Monoclinic Hf3TaTi2N6 from first principles

This crystal was built from Hf3ZrTi2N6 (C2/m; itself made from TiN by substitution) by replacing Zr by Ta.

Method
We optimised the atoms and lattice with plane-wave r2SCAN in VASP, keeping the symmetry. For comparison we relaxed it with the machine-learned potential PET-OMAD-S.

Computing times, on virtual CPUs of a shared Intel Xeon server
Method | k-points | One run
r2SCAN (VASP) | 8×8×5 | 3.4 min on 6 CPUs
LAK (VASP) | 8×8×5 | 7.3 min on 4 CPUs
PET-OMAD-S | n/a | under 1 s on 1 CPU
One run is the wall time to compute the 12-atom cell from scratch, at fixed geometry with those k-points, plus any analysis of its bands, orbitals and charges, which differs between methods.

The density of states is a broadened average over interpolated bands, and can be 20% or more from the value at the Fermi level itself.

Properties
Property | Method and value
Formation energy (eV/atom) | r2SCAN gives −1.815, PET-OMAD-S gives −1.798
Volume per atom (Å³) | r2SCAN gives 10.78, PET-OMAD-S gives 10.58
Bulk modulus (GPa) | PET-OMAD-S gives 280
Density of states within 0.4 eV of E_F (states/eV per atom) | r2SCAN gives 0.41

It has no band gap in r2SCAN, and the states at the Fermi level are mainly Ti d and Hf d.

Stability
At 0 K, PET-OMAD-S finds a vibration that is very soft or unstable.

Structure
The crystal is monoclinic, C2/m (No. 12), with a = 9.872 Å, b = 4.423 Å, c = 6.245 Å, β = 108.4°. Its sites are N 2d (0, 1/2, 1/2), 4i (0.167, 0, 0.334), 4i (0.831, 0, 0.169), 2b (0, 1/2, 0); Ti 4i (0.330, 0, 0.660); Ta 2a (0, 0, 0); Hf 4i (0.333, 0, 0.168), 2c (0, 0, 1/2).